Relaxed structures: SnGe

Films of SnGe with (110) faces were cut to different thicknesses. Hydrogen caps every broken bond. The in-plane lattice was held at the bulk's, and all atoms relaxed.

SnGe (F-43m), relaxed in PBE+D3(BJ) (CP2K):
{"group": "F-43m", "cell": {"a": 6.156}, "sites": [["Ge", "4d", 0.25, 0.25, 0.75], ["Sn", "4a", 0, 0, 0]]}

The (110) surface of SnGe (F-43m), 4.3 Å film, hydrogen-capped, relaxed in PBEsol (GPAW):
8
Lattice="6.109 0 0 0 4.3197 0 0 0 18.0189" pbc="T T F"
H 4.027 2.16 6.539
H 0.651 0 6.713
Ge 1.559 0 7.988
Sn 3.036 2.16 7.955
Ge 4.613 2.16 10.031
Sn 6.091 0 10.064
H 3.706 2.16 11.305
H 0.973 0 11.48

The (110) surface of SnGe (F-43m), 4.3 Å film, hydrogen-capped, relaxed in PBE+D3(BJ) (CP2K):
8
Lattice="6.1558 0 0 0 4.3528 0 0 0 18.0189" pbc="T T F"
H 4.078 2.176 6.52
H 0.64 0 6.719
Sn 3.067 2.176 7.927
Ge 1.559 0 7.972
Ge 4.637 2.176 10.047
Sn 6.144 0 10.092
H 3.718 2.176 11.3
H 1 0 11.499

The (110) surface of SnGe (F-43m), 6.5 Å film, hydrogen-capped, relaxed in PBEsol (GPAW):
10
Lattice="6.109 0 0 0 4.3197 0 0 0 20.18" pbc="T T F"
H 4.039 2.16 6.558
H 0.653 0 6.706
Ge 1.552 0 7.988
Sn 3.037 2.16 7.969
Sn 6.096 0 10.09
Ge 4.578 2.16 10.09
Ge 1.552 0 12.192
Sn 3.037 2.16 12.211
H 0.653 0 13.474
H 4.039 2.16 13.622

The (110) surface of SnGe (F-43m), 6.5 Å film, hydrogen-capped, relaxed in PBE+D3(BJ) (CP2K):
10
Lattice="6.1558 0 0 0 4.3528 0 0 0 20.18" pbc="T T F"
H 4.091 2.176 6.533
H 0.647 0 6.694
Sn 3.065 2.176 7.934
Ge 1.554 0 7.958
Sn 6.143 0 10.09
Ge 4.604 2.176 10.09
Ge 1.554 0 12.222
Sn 3.065 2.176 12.246
H 0.647 0 13.486
H 4.091 2.176 13.647

The (110) surface of SnGe (F-43m), 8.6 Å film, hydrogen-capped, relaxed in PBEsol (GPAW):
12
Lattice="6.109 0 0 0 4.3197 0 0 0 22.3411" pbc="T T F"
H 4.037 2.16 6.555
H 0.652 0 6.712
Ge 1.555 0 7.993
Sn 3.04 2.16 7.971
Sn 6.102 0 10.103
Ge 4.579 2.16 10.097
Ge 1.525 0 12.244
Sn 3.047 2.16 12.239
Ge 4.609 2.16 14.348
Sn 6.094 0 14.371
H 3.706 2.16 15.629
H 0.983 0 15.786

The (110) surface of SnGe (F-43m), 8.6 Å film, hydrogen-capped, relaxed in PBE+D3(BJ) (CP2K):
12
Lattice="6.1558 0 0 0 4.3528 0 0 0 22.3411" pbc="T T F"
H 4.085 2.176 6.516
H 0.646 0 6.695
Sn 3.068 2.176 7.925
Ge 1.558 0 7.957
Sn 6.149 0 10.096
Ge 4.61 2.176 10.083
Sn 3.071 2.176 12.245
Ge 1.532 0 12.259
Sn 6.146 0 14.416
Ge 4.636 2.176 14.384
H 3.724 2.176 15.646
H 1.007 0 15.825

The (110) surface of SnGe (F-43m), 10.8 Å film, hydrogen-capped, relaxed in PBE+D3(BJ) (CP2K):
14
Lattice="6.1558 0 0 0 4.3528 0 0 0 24.5023" pbc="T T F"
H 4.09 2.176 6.515
H 0.65 0 6.682
Ge 1.557 0 7.947
Sn 3.068 2.176 7.922
Sn 6.148 0 10.088
Ge 4.609 2.176 10.083
Ge 1.534 0 12.251
Sn 3.071 2.176 12.251
Sn 6.148 0 14.414
Ge 4.609 2.176 14.419
Ge 1.557 0 16.555
Sn 3.068 2.176 16.581
H 0.65 0 17.82
H 4.09 2.176 17.987
